Relaxed structures: InGaScAlO6

In InGaScAlO6, every O atom was replaced by S or Se. Each began in the structure of InGaScAlO6, and the atoms and the lattice relaxed within its symmetry.

InGaScAlS6 (R3), relaxed in PBEsol (Quantum ESPRESSO):
{"group": "R3", "cell": {"a": 6.292, "c": 16.922}, "sites": [["Al", "3a", 0, 0, 0.8471], ["Ga", "3a", 0, 0, 0.6454], ["In", "3a", 0, 0, 0.1445], ["S", "9b", 0.0163, 0.6776, 0.9195], ["S", "9b", 0.0515, 0.3704, 0.4195], ["Sc", "3a", 0, 0, 0.3458]]}
